Relaxed structures: Sc6AlN7

The amount of C in Sc6AlN7 was varied, by putting it in place of one N atom (site 1 of 4) in cells of 42 and 14 atoms. In each cell the atoms and the lattice relaxed.

Sc6AlN7 (R-3m), relaxed in TM (VASP):
{"group": "R-3m", "cell": {"a": 3.149, "c": 53.8}, "sites": [["Al", "3b", 0, 0, 0.5], ["N", "3a", 0, 0, 0], ["N", "6c", 0, 0, 0.146], ["N", "6c", 0, 0, 0.2846], ["N", "6c", 0, 0, 0.4307], ["Sc", "6c", 0, 0, 0.0731], ["Sc", "6c", 0, 0, 0.2116], ["Sc", "6c", 0, 0, 0.3577]]}

C substituting for N (site 1 of 4) in Sc6AlN7 (R-3m), 4.76% C, relaxed in r2SCAN (our DFT code):
42
Lattice="-4.7209 2.7257 0.0003 4.7208 2.7256 -0.0006 -1.572 -0.9076 -17.9479" pbc="T T T"
N -3.145 1.818 -17.932
N 0.001 1.818 -17.932
N -1.572 4.543 -17.932
Sc -1.572 0.91 -16.634
Sc 1.575 0.909 -16.634
Sc 0.001 3.635 -16.634
N 0.001 0.001 -15.326
N -1.572 2.727 -15.326
N 1.575 2.726 -15.326
Sc -3.146 1.818 -14.023
Sc 0.001 1.818 -14.024
Sc 3.148 1.818 -14.024
N -1.572 0.909 -12.72
N 1.575 0.909 -12.72
N 0.001 3.635 -12.72
Sc -4.72 2.726 -11.41
Sc -1.572 2.727 -11.411
Sc 1.574 2.727 -11.411
N -3.145 1.818 -10.118
N 0.001 1.817 -10.118
N 3.147 1.818 -10.119
Al -1.573 0.909 -8.986
Al 1.575 0.909 -8.987
Al 0.001 3.635 -8.975
N 0.001 0.001 -7.881
N -1.573 2.726 -7.881
N 1.574 2.726 -7.881
Sc -3.135 1.824 -6.551
Sc 0 1.803 -6.551
Sc 3.135 1.824 -6.552
N -1.573 0.909 -5.235
N 1.574 0.909 -5.235
C 0 3.634 -5.23
Sc 0 0.016 -3.912
Sc -1.587 2.718 -3.912
Sc 1.587 2.718 -3.913
N -3.144 1.819 -2.588
N 0 1.814 -2.588
N 3.144 1.819 -2.588
Sc -1.574 0.908 -1.296
Sc 1.574 0.909 -1.296
Sc 0 3.634 -1.302

C substituting for N (site 1 of 4) in Sc6AlN7 (R-3m), 4.76% C, relaxed in PBEsol (our DFT code):
42
Lattice="-4.6934 2.7098 0.0004 4.6933 2.7097 -0.0007 -1.5623 -0.902 -17.828" pbc="T T T"
N -3.126 1.808 -17.813
N 0.001 1.808 -17.813
N -1.562 4.516 -17.813
Sc -1.563 0.904 -16.525
Sc 1.566 0.904 -16.525
Sc 0.002 3.614 -16.525
N 0.002 0.001 -15.225
N -1.563 2.711 -15.226
N 1.566 2.711 -15.226
Sc -3.127 1.808 -13.933
Sc 0.002 1.807 -13.934
Sc 3.13 1.808 -13.934
N -1.563 0.904 -12.638
N 1.566 0.904 -12.638
N 0.002 3.614 -12.638
Sc -4.692 2.71 -11.338
Sc -1.562 2.711 -11.339
Sc 1.566 2.711 -11.339
N -3.126 1.808 -10.056
N 0.002 1.806 -10.056
N 3.13 1.808 -10.057
Al -1.563 0.904 -8.926
Al 1.566 0.904 -8.927
Al 0.001 3.614 -8.916
N 0.001 0.001 -7.819
N -1.564 2.71 -7.819
N 1.565 2.71 -7.82
Sc -3.115 1.814 -6.504
Sc 0.001 1.792 -6.504
Sc 3.116 1.814 -6.505
N -1.564 0.903 -5.196
N 1.565 0.904 -5.196
C 0 3.613 -5.188
Sc 0 0.017 -3.884
Sc -1.579 2.701 -3.884
Sc 1.579 2.701 -3.884
N -3.126 1.808 -2.569
N 0 1.803 -2.569
N 3.126 1.808 -2.57
Sc -1.565 0.903 -1.288
Sc 1.564 0.903 -1.288
Sc 0 3.613 -1.293

C substituting for N (site 1 of 4) in Sc6AlN7 (R-3m), 4.76% C, relaxed in r2SCAN+D3(BJ) (our DFT code):
42
Lattice="-4.7022 2.7149 0.0003 4.7021 2.7148 -0.0006 -1.5657 -0.904 -17.8776" pbc="T T T"
N -3.133 1.811 -17.862
N 0.001 1.811 -17.862
N -1.566 4.525 -17.862
Sc -1.566 0.906 -16.569
Sc 1.569 0.906 -16.569
Sc 0.001 3.621 -16.569
N 0.001 0.001 -15.266
N -1.566 2.716 -15.266
N 1.569 2.716 -15.266
Sc -3.133 1.811 -13.968
Sc 0.001 1.81 -13.968
Sc 3.136 1.811 -13.968
N -1.566 0.906 -12.669
N 1.569 0.906 -12.67
N 0.001 3.62 -12.669
Sc -4.701 2.715 -11.364
Sc -1.565 2.716 -11.365
Sc 1.568 2.716 -11.365
N -3.133 1.811 -10.077
N 0.001 1.809 -10.077
N 3.135 1.811 -10.077
Al -1.566 0.905 -8.951
Al 1.568 0.906 -8.951
Al 0.001 3.62 -8.94
N 0.001 0 -7.851
N -1.566 2.715 -7.851
N 1.568 2.715 -7.851
Sc -3.122 1.817 -6.527
Sc 0 1.796 -6.527
Sc 3.123 1.817 -6.527
N -1.567 0.905 -5.215
N 1.568 0.905 -5.216
C 0 3.62 -5.21
Sc 0 0.016 -3.897
Sc -1.581 2.707 -3.898
Sc 1.581 2.707 -3.898
N -3.132 1.812 -2.578
N 0 1.807 -2.578
N 3.132 1.812 -2.578
Sc -1.567 0.905 -1.291
Sc 1.567 0.905 -1.292
Sc 0 3.62 -1.297

C substituting for N (site 1 of 4) in Sc6AlN7 (R-3m), 4.76% C, relaxed in TM (VASP):
42
Lattice="-4.7311 2.7295 0.0013 4.7329 2.7326 -0.0027 -1.5701 -0.9065 -17.972" pbc="T T T"
N -3.149 1.823 -17.956
N 0.004 1.824 -17.957
N -1.571 4.553 -17.957
Sc -1.568 0.915 -16.655
Sc 1.587 0.916 -16.656
Sc 0.01 3.646 -16.656
N 0.016 0.009 -15.344
N -1.561 2.74 -15.344
N 1.594 2.741 -15.345
Sc -3.129 1.834 -14.037
Sc 0.026 1.835 -14.039
Sc 3.181 1.836 -14.041
N -1.557 0.922 -12.731
N 1.598 0.923 -12.732
N 0.022 3.653 -12.732
Sc -4.706 2.743 -11.419
Sc -1.551 2.745 -11.421
Sc 1.602 2.746 -11.422
N -3.138 1.829 -10.12
N 0.015 1.828 -10.122
N 3.169 1.831 -10.123
Al -1.573 0.911 -8.998
Al 1.58 0.913 -8.999
Al 0.005 3.643 -8.989
N -0.005 -0.002 -7.903
N -1.581 2.728 -7.902
N 1.574 2.728 -7.904
Sc -3.154 1.82 -6.565
Sc -0.012 1.803 -6.566
Sc 3.134 1.82 -6.568
N -1.588 0.904 -5.248
N 1.567 0.904 -5.249
C -0.01 3.635 -5.243
Sc -0.015 0.005 -3.922
Sc -1.604 2.715 -3.925
Sc 1.575 2.716 -3.923
N -3.162 1.815 -2.594
N -0.009 1.811 -2.595
N 3.142 1.818 -2.597
Sc -1.586 0.905 -1.299
Sc 1.569 0.906 -1.3
Sc -0.008 3.636 -1.306

C substituting for N (site 1 of 4) in Sc6AlN7 (R-3m), 14.3% C, relaxed in r2SCAN (our DFT code):
14
Lattice="3.1437 0 0 -1.5718 -2.7225 0 0 1.815 -18.1915" pbc="T T T"
N 1.572 -0.908 -18.128
Sc 1.572 0.908 -16.826
N 0 0 -15.519
Sc 1.572 -0.908 -14.217
N 1.572 0.908 -12.91
Sc 0 0 -11.604
N 1.572 -0.908 -10.303
Al 1.572 0.908 -9.178
N 0 0 -8.058
Sc 1.572 -0.908 -6.748
C 0 -1.815 -5.299
Sc 0 0 -3.855
N 1.572 -0.908 -2.546
Sc 0 -1.815 -1.244

C substituting for N (site 1 of 4) in Sc6AlN7 (R-3m), 14.3% C, relaxed in PBEsol (our DFT code):
14
Lattice="3.1248 0 0 -1.5624 -2.7062 0 0 1.8041 -18.0643" pbc="T T T"
N 1.562 -0.902 -18.003
Sc 1.562 0.902 -16.712
N 0 0 -15.413
Sc 1.562 -0.902 -14.121
N 1.562 0.902 -12.822
Sc 0 0 -11.527
N 1.562 -0.902 -10.234
Al 1.562 0.902 -9.113
N 0 0 -7.989
Sc 1.562 -0.902 -6.694
C 0 -1.804 -5.257
Sc 0 0 -3.828
N 1.562 -0.902 -2.531
Sc 0 -1.804 -1.238

C substituting for N (site 1 of 4) in Sc6AlN7 (R-3m), 14.3% C, relaxed in r2SCAN+D3(BJ) (our DFT code):
14
Lattice="3.1311 0 0 -1.5656 -2.7117 0 0 1.8078 -18.1209" pbc="T T T"
N 1.566 -0.904 -18.058
Sc 1.566 0.904 -16.761
N 0 0 -15.459
Sc 1.566 -0.904 -14.161
N 1.566 0.904 -12.859
Sc 0 0 -11.558
N 1.566 -0.904 -10.261
Al 1.566 0.904 -9.142
N 0 0 -8.028
Sc 1.566 -0.904 -6.722
C 0 -1.808 -5.279
Sc 0 0 -3.841
N 1.566 -0.904 -2.537
Sc 0 -1.808 -1.24

C substituting for N (site 1 of 4) in Sc6AlN7 (R-3m), 14.3% C, relaxed in TM (VASP):
14
Lattice="3.1492 0 0 -1.5746 -2.7273 0 0 1.8182 -18.2068" pbc="T T T"
N 1.575 -0.909 -18.144
Sc 1.575 0.909 -16.836
N 0 0 -15.528
Sc 1.575 -0.909 -14.221
N 1.575 0.909 -12.913
Sc 0 0 -11.605
N 1.575 -0.909 -10.3
Al 1.575 0.909 -9.185
N 0 0 -8.076
Sc 1.575 -0.909 -6.758
C 0 -1.818 -5.312
Sc 0 0 -3.869
N 1.575 -0.909 -2.557
Sc 0 -1.818 -1.247

C substituting for N (site 1 of 4) in Sc6AlN7 (R-3m), 14.3% C, relaxed in HSE06 (our DFT code):
14
Lattice="3.1348 0 0 -1.5674 -2.7148 0 0 1.8099 -18.1845" pbc="T T T"
N 1.567 -0.905 -18.116
Sc 1.567 0.905 -16.815
N 0 0 -15.512
Sc 1.567 -0.905 -14.21
N 1.567 0.905 -12.908
Sc 0 0 -11.603
N 1.567 -0.905 -10.309
Al 1.567 0.905 -9.183
N 0 0 -8.059
Sc 1.567 -0.905 -6.762
C 0 -1.81 -5.298
Sc 0 0 -3.838
N 1.567 -0.905 -2.538
Sc 0 -1.81 -1.234
